Relaxed structures: V3Ir

In V3Ir, one Ir atom in 8 was replaced by Mn or Fe. All runs used one cell of 32 atoms, in which the atoms and the lattice relaxed.

V3Ir (Pm-3n), relaxed in LDA (VASP):
{"group": "Pm-3n", "cell": {"a": 4.698}, "sites": [["Ir", "2a", 0, 0, 0], ["V", "6d", 0, 0.25, 0.5]]}

Mn substituting for Ir in V3Ir (Pm-3n), 1 in 8, relaxed in LDA (VASP):
{"group": "Im-3", "cell": {"a": 9.366}, "sites": [["Ir", "6b", 0, 0, 0.5], ["Ir", "8c", 0.25, 0.25, 0.25], ["Mn", "2a", 0, 0, 0], ["V", "24g", 0, 0.2455, 0.1235], ["V", "24g", 0, 0.25, 0.3752]]}

Fe substituting for Ir in V3Ir (Pm-3n), 1 in 8, relaxed in LDA (VASP):
{"group": "Im-3", "cell": {"a": 9.362}, "sites": [["Fe", "2a", 0, 0, 0], ["Ir", "6b", 0, 0, 0.5], ["Ir", "8c", 0.25, 0.25, 0.25], ["V", "24g", 0, 0.2456, 0.1234], ["V", "24g", 0, 0.2499, 0.375]]}
